Hf4TiWSi2O16 (P-4m2)

This crystal was modelled from Hf2SnSiO8 (I-4m2; itself made from HfSiO4 by substitution) by replacing 50% of the Sn by Ti in an ordered pattern, then replacing Sn by W.

VASP relaxed the cell in LDA, with PBE PAW potentials (O, Si, Ti_sv, Hf_pv, W_sv), a 520 eV cutoff, Gaussian smearing of 0.1 eV. A copy was also relaxed with the machine-learned potential PET-OMat-S.

Computing times, on virtual CPUs of a shared server
Method | k-points | One run
LDA (VASP) | 5×5×5 | 3 min on 4 CPUs
PET-OMat-S | n/a | 1.1 s on 1 CPU
One run is the wall time to compute the 24-atom cell from scratch, at fixed geometry with those k-points, plus any analysis of its bands, orbitals and charges, which differs between methods.

The crystal is tetragonal (P-4m2). Its primitive cell in POSCAR format:
Hf4TiWSi2O16
1.0
0 0 6.2177
6.5958 0 0
0 6.5958 0
O Si Ti W Hf
16 2 1 1 4
Direct
0.782 0.5 0.6908
0.2975 0 0.1922
0.0677 0.3163 0
0.5751 0.8174 0.5
0.0677 0.6837 0
0.5751 0.1826 0.5
0.2975 0 0.8078
0.782 0.5 0.3092
0.218 0.6908 0.5
0.7025 0.1922 0
0.4249 0.5 0.8174
0.9323 0 0.3163
0.4249 0.5 0.1826
0.9323 0 0.6837
0.7025 0.8078 0
0.218 0.3092 0.5
0.2455 0.5 0
0.7545 0 0.5
0.5 0 0
0 0.5 0.5
0 0 0
0.5 0.5 0.5
0.2586 0 0.5
0.7414 0.5 0

Method | Formation energy (eV/atom) | Volume per atom (Å³)
LDA | −3.345 | 11.27
PET-OMat-S | n/a | 11.94

It has no band gap in LDA, and the states at the Fermi level are mainly W d.

At 0 K, PET-OMat-S finds it unstable against strain.